Relaxed structures: Sr2CoPdN

In Sr2CoPdN, a fraction x of the Sr atoms was replaced by Ba. Every composition used one cell of 10 atoms with 4 of these sites, and the atoms and the lattice relaxed.

Sr2CoPdN (P4/mmm), relaxed in SG4 (VASP):
{"group": "P4/mmm", "cell": {"a": 5.325, "c": 3.472}, "sites": [["Co", "1a", 0, 0, 0], ["N", "1b", 0, 0, 0.5], ["Pd", "1c", 0.5, 0.5, 0], ["Sr", "2e", 0, 0.5, 0.5]]}

BaSr3Co2Pd2N2 (Fmmm), relaxed in PBEsol (our DFT code):
{"group": "Fmmm", "cell": {"a": 6.943, "b": 10.657, "c": 10.913}, "sites": [["Ba", "4b", 0, 0, 0.5], ["Co", "8d", 0.25, 0, 0.25], ["N", "8i", 0, 0, 0.2444], ["Pd", "8e", 0.25, 0.25, 0], ["Sr", "4a", 0, 0, 0], ["Sr", "8c", 0, 0.25, 0.25]]}

BaSr3Co2Pd2N2 (Fmmm), relaxed in SG4 (VASP):
{"group": "Fmmm", "cell": {"a": 6.945, "b": 10.68, "c": 10.922}, "sites": [["Ba", "4b", 0, 0, 0.5], ["Co", "8d", 0.25, 0, 0.25], ["N", "8i", 0, 0, 0.2448], ["Pd", "8e", 0.25, 0.25, 0], ["Sr", "4a", 0, 0, 0], ["Sr", "8c", 0, 0.25, 0.25]]}

BaSrCoPdN (Imma), relaxed in PBEsol (our DFT code):
{"group": "Imma", "cell": {"a": 6.942, "b": 7.71, "c": 7.764}, "sites": [["Ba", "4b", 0, 0, 0.5], ["Co", "4d", 0.25, 0.25, 0.75], ["N", "4e", 0, 0.25, 0.7612], ["Pd", "4c", 0.25, 0.25, 0.25], ["Sr", "4a", 0, 0, 0]]}

BaSrCoPdN (Imma), relaxed in SG4 (VASP):
{"group": "Imma", "cell": {"a": 6.943, "b": 7.709, "c": 7.77}, "sites": [["Ba", "4b", 0, 0, 0.5], ["Co", "4d", 0.25, 0.25, 0.75], ["N", "4e", 0, 0.25, 0.7605], ["Pd", "4c", 0.25, 0.25, 0.25], ["Sr", "4a", 0, 0, 0]]}

BaSrCoPdN (Imma), relaxed in HSE06 (our DFT code):
{"group": "Imma", "cell": {"a": 6.961, "b": 7.839, "c": 7.897}, "sites": [["Ba", "4b", 0, 0, 0.5], ["Co", "4d", 0.25, 0.25, 0.75], ["N", "4e", 0, 0.25, 0.7598], ["Pd", "4c", 0.25, 0.25, 0.25], ["Sr", "4a", 0, 0, 0]]}

Ba3SrCo2Pd2N2 (Fmmm), unstable to distortion according to a learned potential, relaxed in PBEsol (our DFT code):
{"group": "Fmmm", "cell": {"a": 6.945, "b": 10.988, "c": 11.218}, "sites": [["Ba", "4a", 0, 0, 0], ["Ba", "8c", 0, 0.25, 0.25], ["Co", "8e", 0.25, 0.25, 0], ["N", "8h", 0, 0.2444, 0.5], ["Pd", "8d", 0.25, 0, 0.25], ["Sr", "4b", 0, 0, 0.5]]}

Ba3SrCo2Pd2N2 (Fmmm), unstable to distortion according to a learned potential, relaxed in SG4 (VASP):
{"group": "Fmmm", "cell": {"a": 6.944, "b": 10.987, "c": 11.2}, "sites": [["Ba", "4a", 0, 0, 0], ["Ba", "8c", 0, 0.25, 0.25], ["Co", "8e", 0.25, 0.25, 0], ["N", "8h", 0, 0.2448, 0.5], ["Pd", "8d", 0.25, 0, 0.25], ["Sr", "4b", 0, 0, 0.5]]}

Ba2CoPdN (P4/mmm), relaxed in r2SCAN (our DFT code):
{"group": "P4/mmm", "cell": {"a": 5.725, "c": 3.493}, "sites": [["Ba", "2e", 0, 0.5, 0.5], ["Co", "1a", 0, 0, 0], ["N", "1b", 0, 0, 0.5], ["Pd", "1c", 0.5, 0.5, 0]]}

Ba2CoPdN (P4/mmm), relaxed in PBEsol (our DFT code):
{"group": "P4/mmm", "cell": {"a": 5.628, "c": 3.473}, "sites": [["Ba", "2e", 0, 0.5, 0.5], ["Co", "1a", 0, 0, 0], ["N", "1b", 0, 0, 0.5], ["Pd", "1c", 0.5, 0.5, 0]]}

Ba2CoPdN (P4/mmm), relaxed in SG4 (VASP):
{"group": "P4/mmm", "cell": {"a": 5.618, "c": 3.472}, "sites": [["Ba", "2e", 0, 0.5, 0.5], ["Co", "1a", 0, 0, 0], ["N", "1b", 0, 0, 0.5], ["Pd", "1c", 0.5, 0.5, 0]]}
